Relaxed structures: NaLiB2O4

Hydrostatic pressure was applied to NaLiB2O4. The atoms and the lattice relaxed at each pressure.

NaLiB2O4 (I-4), at 1.5 GPa, relaxed in PBE (VASP):
{"group": "I-4", "cell": {"a": 4.464, "c": 19.365}, "sites": [["B", "2b", 0, 0, 0.5], ["B", "2d", 0, 0.5, 0.75], ["B", "4e", 0, 0, 0.1637], ["B", "4f", 0, 0.5, 0.0805], ["Li", "2a", 0, 0, 0], ["Li", "4f", 0, 0.5, 0.5775], ["Na", "2c", 0, 0.5, 0.25], ["Na", "4e", 0, 0, 0.3353], ["O", "8g", 0.1179, 0.7517, 0.793], ["O", "8g", 0.1314, 0.7542, 0.1203], ["O", "8g", 0.1437, 0.7513, 0.46]]}

NaLiB2O4 (I-4), at 3 GPa, relaxed in PBE (VASP):
{"group": "I-4", "cell": {"a": 4.453, "c": 19.276}, "sites": [["B", "2a", 0, 0, 0], ["B", "2c", 0, 0.5, 0.25], ["B", "4e", 0, 0, 0.3364], ["B", "4f", 0, 0.5, 0.5804], ["Li", "2b", 0, 0, 0.5], ["Li", "4f", 0, 0.5, 0.0776], ["Na", "2d", 0, 0.5, 0.75], ["Na", "4e", 0, 0, 0.1647], ["O", "8g", 0.1188, 0.7518, 0.293], ["O", "8g", 0.1324, 0.7543, 0.6202], ["O", "8g", 0.1448, 0.7514, 0.96]]}

NaLiB2O4 (I-4), at 4.5 GPa, relaxed in PBE (VASP):
{"group": "I-4", "cell": {"a": 4.443, "c": 19.189}, "sites": [["B", "2b", 0, 0, 0.5], ["B", "2d", 0, 0.5, 0.75], ["B", "4e", 0, 0, 0.1635], ["B", "4f", 0, 0.5, 0.0803], ["Li", "2a", 0, 0, 0], ["Li", "4f", 0, 0.5, 0.5777], ["Na", "2c", 0, 0.5, 0.25], ["Na", "4e", 0, 0, 0.3352], ["O", "8g", 0.1195, 0.7518, 0.793], ["O", "8g", 0.1334, 0.7545, 0.1201], ["O", "8g", 0.1459, 0.7514, 0.46]]}

NaLiB2O4 (I-4), at 6 GPa, relaxed in PBE (VASP):
{"group": "I-4", "cell": {"a": 4.433, "c": 19.102}, "sites": [["B", "2a", 0, 0, 0], ["B", "2c", 0, 0.5, 0.25], ["B", "4e", 0, 0, 0.3366], ["B", "4f", 0, 0.5, 0.5802], ["Li", "2b", 0, 0, 0.5], ["Li", "4f", 0, 0.5, 0.0778], ["Na", "2d", 0, 0.5, 0.75], ["Na", "4e", 0, 0, 0.1648], ["O", "8g", 0.1203, 0.7519, 0.2931], ["O", "8g", 0.1344, 0.7546, 0.62], ["O", "8g", 0.147, 0.7515, 0.96]]}
